Relaxed structures: SrCaC2As4

In SrCaC2As4, one Sr atom in 4 was replaced by Na or La. All runs used one cell of 32 atoms, in which the atoms and the lattice relaxed.

SrCaC2As4 (Pmmm), relaxed in LDA:
{"group": "Pmmm", "cell": {"a": 5.344, "b": 5.361, "c": 6.868}, "sites": [["As", "2r", 0, 0.5, 0.2562], ["As", "2s", 0.5, 0, 0.2458], ["C", "1d", 0.5, 0, 0.5], ["C", "1e", 0, 0.5, 0], ["Ca", "1h", 0.5, 0.5, 0.5], ["Sr", "1a", 0, 0, 0]]}

SrCaC2As4 (Pmmm), relaxed in r2SCAN:
{"group": "Pmmm", "cell": {"a": 5.558, "b": 5.565, "c": 6.979}, "sites": [["As", "2r", 0, 0.5, 0.249], ["As", "2s", 0.5, 0, 0.2525], ["C", "1b", 0.5, 0, 0], ["C", "1g", 0, 0.5, 0.5], ["Ca", "1h", 0.5, 0.5, 0.5], ["Sr", "1a", 0, 0, 0]]}

Na substituting for Sr in SrCaC2As4 (Pmmm), 1 in 4, relaxed in LDA:
{"group": "Immm", "cell": {"a": 10.467, "b": 10.613, "c": 13.879}, "sites": [["As", "8l", 0, 0.2408, 0.1262], ["As", "8l", 0, 0.25, 0.3734], ["As", "8m", 0.2421, 0, 0.1237], ["As", "8m", 0.2486, 0.5, 0.1248], ["C", "4g", 0, 0.2418, 0], ["C", "4h", 0, 0.2505, 0.5], ["C", "8m", 0.248, 0.5, 0.2511], ["Ca", "8k", 0.25, 0.25, 0.25], ["Na", "2a", 0, 0, 0], ["Sr", "2b", 0, 0.5, 0.5], ["Sr", "2c", 0, 0, 0.5], ["Sr", "2d", 0, 0.5, 0]]}

La substituting for Sr in SrCaC2As4 (Pmmm), 1 in 4, relaxed in LDA:
{"group": "Immm", "cell": {"a": 10.644, "b": 10.673, "c": 13.703}, "sites": [["As", "8l", 0, 0.2466, 0.1211], ["As", "8l", 0, 0.2514, 0.3762], ["As", "8m", 0.2464, 0, 0.129], ["As", "8m", 0.2491, 0, 0.3714], ["C", "4e", 0.2487, 0, 0], ["C", "4f", 0.25, 0, 0.5], ["C", "8l", 0, 0.2483, 0.2489], ["Ca", "8k", 0.25, 0.25, 0.25], ["La", "2a", 0, 0, 0], ["Sr", "2b", 0, 0.5, 0.5], ["Sr", "2c", 0, 0, 0.5], ["Sr", "2d", 0, 0.5, 0]]}

La substituting for Sr in SrCaC2As4 (Pmmm), 1 in 4, relaxed in r2SCAN:
{"group": "Immm", "cell": {"a": 11.003, "b": 11.127, "c": 13.899}, "sites": [["As", "8l", 0, 0.2459, 0.122], ["As", "8l", 0, 0.2518, 0.3743], ["As", "8m", 0.245, 0, 0.1274], ["As", "8m", 0.2494, 0, 0.3729], ["C", "4e", 0.2485, 0, 0], ["C", "4f", 0.2499, 0, 0.5], ["C", "8l", 0, 0.2476, 0.2485], ["Ca", "8k", 0.25, 0.25, 0.25], ["La", "2a", 0, 0, 0], ["Sr", "2b", 0, 0.5, 0.5], ["Sr", "2c", 0, 0, 0.5], ["Sr", "2d", 0, 0.5, 0]]}
